Relaxed structures: Sn3SiGe4

Biaxial strain was applied to Sn3SiGe4 in the (11-20) plane. Positive strain is tensile. Indices refer to the conventional cell of the ordered crystal (P3m1). The atoms and the rest of the lattice relaxed, so that the only stress is the imposed one.

Sn3SiGe4 (P3m1), -1.2% biaxial strain in the (11-20) plane, relaxed in PBEsol (VASP):
{"group": "Cm", "cell": {"a": 7.209, "b": 4.241, "c": 13.682, "beta": 90.0}, "sites": [["Ge", "2a", 0, 0, 0.0752], ["Ge", "2a", 0.0001, 0, 0.4142], ["Ge", "2a", 0.0003, 0, 0.8972], ["Ge", "2a", 0.3358, 0, 0.6721], ["Si", "2a", 0.3349, 0, 0.8478], ["Sn", "2a", 0.0001, 0, 0.6045], ["Sn", "2a", 0.1643, 0.5, 0.1421], ["Sn", "2a", 0.1644, 0.5, 0.347]]}

Sn3SiGe4 (P3m1), -2.4% biaxial strain in the (11-20) plane, relaxed in PBEsol (VASP):
{"group": "Cm", "cell": {"a": 7.121, "b": 4.29, "c": 13.516, "beta": 90.0}, "sites": [["Ge", "2a", 0.3412, 0, 0.6723], ["Ge", "2a", 0.4988, 0.5, 0.8958], ["Ge", "2a", 0.4998, 0.5, 0.0751], ["Ge", "2a", 0.4999, 0.5, 0.4139], ["Si", "2a", 0.3377, 0, 0.8491], ["Sn", "2a", 0.0014, 0, 0.6053], ["Sn", "2a", 0.1605, 0.5, 0.1413], ["Sn", "2a", 0.1607, 0.5, 0.3471]]}

Sn3SiGe4 (P3m1), -3.6% biaxial strain in the (11-20) plane, relaxed in PBEsol (VASP):
{"group": "Cm", "cell": {"a": 7.033, "b": 4.337, "c": 13.349, "beta": 90.0}, "sites": [["Ge", "2a", 0.0001, 0, 0.0753], ["Ge", "2a", 0.3462, 0, 0.6721], ["Ge", "2a", 0.4983, 0.5, 0.8948], ["Ge", "2a", 0.4996, 0.5, 0.4135], ["Si", "2a", 0.3404, 0, 0.8501], ["Sn", "2a", 0.0023, 0, 0.606], ["Sn", "2a", 0.1564, 0.5, 0.3475], ["Sn", "2a", 0.1566, 0.5, 0.1407]]}

Sn3SiGe4 (P3m1), -3.6% biaxial strain in the (11-20) plane, other dimensions held, relaxed in PBEsol (VASP):
{"group": "Cm", "cell": {"a": 7.033, "b": 4.212, "c": 13.349, "beta": 90.0}, "sites": [["Ge", "2a", 0.0004, 0, 0.0746], ["Ge", "2a", 0.3412, 0, 0.673], ["Ge", "2a", 0.4979, 0.5, 0.8952], ["Ge", "2a", 0.4996, 0.5, 0.4141], ["Si", "2a", 0.3367, 0, 0.8498], ["Sn", "2a", 0.0019, 0, 0.6052], ["Sn", "2a", 0.1609, 0.5, 0.3467], ["Sn", "2a", 0.1614, 0.5, 0.1415]]}
